Relaxed structures: Pb4SSe2Te

In Pb4SSe2Te, every Pb atom was replaced by Zn, Cd or Sn. Each began in the structure of Pb4SSe2Te, and the atoms and the lattice relaxed within its symmetry.

Sn4SSe2Te (R3m), held on the lattice of Pb4SSe2Te, relaxed in r2SCAN:
{"group": "R3m", "cell": {"a": 4.396, "c": 43.011}, "sites": [["S", "3a", 0, 0, 0.6178], ["Se", "3a", 0, 0, 0.1233], ["Se", "3a", 0, 0, 0.8724], ["Sn", "3a", 0, 0, 0.2551], ["Sn", "3a", 0, 0, 0.5059], ["Sn", "3a", 0, 0, 0.757], ["Sn", "3a", 0, 0, 0.9979], ["Te", "3a", 0, 0, 0.3706]]}

Sn4SSe2Te (R3m), held on the lattice of Pb4SSe2Te, relaxed in PBEsol:
{"group": "R3m", "cell": {"a": 4.338, "c": 42.48}, "sites": [["S", "3a", 0, 0, 0.3807], ["Se", "3a", 0, 0, 0.1261], ["Se", "3a", 0, 0, 0.8752], ["Sn", "3a", 0, 0, 0.0039], ["Sn", "3a", 0, 0, 0.2442], ["Sn", "3a", 0, 0, 0.4953], ["Sn", "3a", 0, 0, 0.7461], ["Te", "3a", 0, 0, 0.6286]]}
